Relaxed structures: K

A uniaxial stress strained pure K along [110]. Positive strain is tensile. The atoms and the rest of the lattice relaxed, so that the only stress is the imposed one.

K (Im-3m), -2% uniaxial strain along [110], relaxed in PBEsol (our DFT code):
{"group": "Fmmm", "cell": {"a": 5.548, "b": 7.117, "c": 7.231}, "sites": [["K", "4a", 0, 0, 0]]}

K (Im-3m), -2% uniaxial strain along [110], relaxed in PBE+D4 (VASP):
{"group": "Fmmm", "cell": {"a": 5.536, "b": 7.106, "c": 7.217}, "sites": [["K", "4a", 0, 0, 0]]}

K (Im-3m), -2% uniaxial strain along [110], relaxed in r2SCAN (our DFT code):
{"group": "Fmmm", "cell": {"a": 5.712, "b": 7.277, "c": 7.414}, "sites": [["K", "4a", 0, 0, 0]]}

K (Im-3m), -2% uniaxial strain along [110], relaxed in LDA (SIESTA):
{"group": "Fmmm", "cell": {"a": 4.993, "b": 6.782, "c": 6.89}, "sites": [["K", "4a", 0, 0, 0]]}

K (Im-3m), -1% uniaxial strain along [110], relaxed in PBEsol (our DFT code):
{"group": "Fmmm", "cell": {"a": 5.49, "b": 7.147, "c": 7.304}, "sites": [["K", "4a", 0, 0, 0]]}

K (Im-3m), -1% uniaxial strain along [110], relaxed in PBE+D4 (VASP):
{"group": "Fmmm", "cell": {"a": 5.477, "b": 7.13, "c": 7.29}, "sites": [["K", "4a", 0, 0, 0]]}

K (Im-3m), -1% uniaxial strain along [110], relaxed in r2SCAN (our DFT code):
{"group": "Fmmm", "cell": {"a": 5.652, "b": 7.3, "c": 7.49}, "sites": [["K", "4a", 0, 0, 0]]}

K (Im-3m), -1% uniaxial strain along [110], relaxed in LDA (SIESTA):
{"group": "Fmmm", "cell": {"a": 4.944, "b": 6.851, "c": 6.903}, "sites": [["K", "4a", 0, 0, 0]]}

K (Im-3m), +1% uniaxial strain along [110], relaxed in PBEsol (our DFT code):
{"group": "Fmmm", "cell": {"a": 5.054, "b": 7.452, "c": 7.503}, "sites": [["K", "4a", 0, 0, 0]]}

K (Im-3m), +1% uniaxial strain along [110], relaxed in PBE+D4 (VASP):
{"group": "Fmmm", "cell": {"a": 5.047, "b": 7.438, "c": 7.494}, "sites": [["K", "4a", 0, 0, 0]]}

K (Im-3m), +1% uniaxial strain along [110], relaxed in r2SCAN (our DFT code):
{"group": "Fmmm", "cell": {"a": 5.202, "b": 7.641, "c": 7.68}, "sites": [["K", "4a", 0, 0, 0]]}

K (Im-3m), +1% uniaxial strain along [110], relaxed in LDA (SIESTA):
{"group": "Fmmm", "cell": {"a": 4.851, "b": 6.928, "c": 6.99}, "sites": [["K", "4a", 0, 0, 0]]}

K (Im-3m), +2% uniaxial strain along [110], relaxed in PBEsol (our DFT code):
{"group": "Fmmm", "cell": {"a": 5.007, "b": 7.526, "c": 7.529}, "sites": [["K", "4a", 0, 0, 0]]}

K (Im-3m), +2% uniaxial strain along [110], relaxed in PBE+D4 (VASP):
{"group": "Fmmm", "cell": {"a": 5.0, "b": 7.511, "c": 7.517}, "sites": [["K", "4a", 0, 0, 0]]}

K (Im-3m), +2% uniaxial strain along [110], relaxed in r2SCAN (our DFT code):
{"group": "Fmmm", "cell": {"a": 5.154, "b": 7.702, "c": 7.717}, "sites": [["K", "4a", 0, 0, 0]]}

K (Im-3m), +2% uniaxial strain along [110], other dimensions held, relaxed in PBEsol (our DFT code):
{"group": "Fmmm", "cell": {"a": 5.217, "b": 7.378, "c": 7.526}, "sites": [["K", "4a", 0, 0, 0]]}

K (Im-3m), +2% uniaxial strain along [110], other dimensions held, relaxed in PBE+D4 (VASP):
{"group": "Fmmm", "cell": {"a": 5.207, "b": 7.364, "c": 7.511}, "sites": [["K", "4a", 0, 0, 0]]}

K (Im-3m), +2% uniaxial strain along [110], other dimensions held, relaxed in r2SCAN (our DFT code):
{"group": "Fmmm", "cell": {"a": 5.35, "b": 7.566, "c": 7.717}, "sites": [["K", "4a", 0, 0, 0]]}
